Relaxed structures: FePd8

One point defect at a time was put into FePd8: Pd vacancy (next to 1 Fe and 11 Pd); O interstitial. The perfect cell has 27 atoms. Its lattice was held, and the atoms relaxed.

A neutral Pd vacancy (next to 1 Fe and 11 Pd) in FePd8 (I4/mmm), 27-atom cell, spin-polarized, relaxed in PBEsol:
{"group": "Imm2", "cell": {"a": 8.187, "b": 11.519, "c": 8.187}, "sites": [["Fe", "2a", 0, 0, 0.9984], ["Fe", "4d", 0, 0.3323, 0.0006], ["Pd", "2a", 0, 0, 0.6668], ["Pd", "4c", 0.1638, 0.5, 0.1631], ["Pd", "4c", 0.1653, 0.5, 0.8376], ["Pd", "4c", 0.1697, 0.5, 0.4994], ["Pd", "4d", 0, 0.3314, 0.3285], ["Pd", "4d", 0, 0.3337, 0.6698], ["Pd", "8e", 0.1604, 0.1614, 0.1659], ["Pd", "8e", 0.1639, 0.1677, 0.837], ["Pd", "8e", 0.1687, 0.1652, 0.4989]]}

A neutral O interstitial in FePd8 (I4/mmm), 27-atom cell, spin-polarized, relaxed in PBEsol:
{"group": "Fmm2", "cell": {"a": 11.519, "b": 11.579, "c": 11.579}, "sites": [["Fe", "4a", 0, 0, 0.9775], ["Fe", "8d", 0.1657, 0, 0.5072], ["O", "4a", 0, 0, 0.135], ["Pd", "4a", 0, 0, 0.3524], ["Pd", "4a", 0, 0, 0.67], ["Pd", "8c", 0, 0.1644, 0.508], ["Pd", "8c", 0, 0.1669, 0.8409], ["Pd", "8c", 0, 0.1731, 0.1772], ["Pd", "8d", 0.1683, 0, 0.8423], ["Pd", "8d", 0.1762, 0, 0.1737], ["Pd", "16e", 0.1665, 0.1655, 0.6721], ["Pd", "16e", 0.1668, 0.1629, 0.0074], ["Pd", "16e", 0.1677, 0.1656, 0.3446]]}
